Computed properties of Zr5NbB4C (C2/m)

This crystal was derived from Zr5NbC5 (C2/m) by replacing 80% of the C by B in an ordered pattern.

Method
Structure relaxed by r2SCAN in a DFT program. Relaxed separately: the hybrid HSE06, PBEsol and the machine-learned potential MACE-MPA-0.

Computing times, on virtual CPUs of a shared AMD EPYC server
Method | k-points | One run
r2SCAN | 8×8×5 | 1.9 min on 1 CPU
PBEsol | 8×8×5 | 72 s on 1 CPU
r2SCAN+SOC | 8×8×5 | 4.5 min on 4 CPUs
HSE06 | 8×8×5 | 84 s on 8 CPUs
HSE03 | 8×8×5 | 60 s on 8 CPUs
MACE-MPA-0 | n/a | under 1 s on 1 CPU
One run is the wall time to compute the 11-atom cell from scratch, at fixed geometry with those k-points, plus any analysis of its bands, orbitals and charges, which differs between methods.

The formation energy's elemental references include diamond-cubic C. HSE06 tends to make a metal's bands too wide and its moments too large, so a GGA is often nearer to measurement. The density of states is a broadened average over interpolated bands, and can be 20% or more from the value at the Fermi level itself.

Structure
data_Zr5NbB4C
_symmetry_space_group_name_H-M 'C2/m'
_symmetry_Int_Tables_number 12
_cell_length_a 10.755
_cell_length_b 4.804
_cell_length_c 6.735
_cell_angle_alpha 90
_cell_angle_beta 108.39
_cell_angle_gamma 90
loop_
_atom_site_label
_atom_site_fract_x
_atom_site_fract_y
_atom_site_fract_z
C1 0 0.5 0.5
B1 0.1624 0 0.827
B2 0.1594 0 0.3338
Zr1 0 0 0
Zr2 0.3328 0 0.178
Zr3 0.3376 0 0.6581
Nb1 0 0 0.5

Properties
Formation energy (eV/atom): r2SCAN gives −0.589, HSE06 gives −0.592, PBEsol gives −0.527, MACE-MPA-0 gives −0.494
Volume per atom (Å³): r2SCAN gives 15.01, HSE06 gives 14.81, PBEsol gives 14.59, MACE-MPA-0 gives 15.11
Bulk modulus (GPa): MACE-MPA-0 gives 163
Density of states within 0.4 eV of E_F (states/eV per atom): r2SCAN gives 0.39, HSE06 gives 0.29, PBEsol gives 0.44

It has no band gap in r2SCAN, and the states at the Fermi level are mainly Zr d and B p. It has none in HSE06 or HSE03 either.

Stability
At 0 K, MACE-MPA-0 finds no imaginary vibration at the zone centre.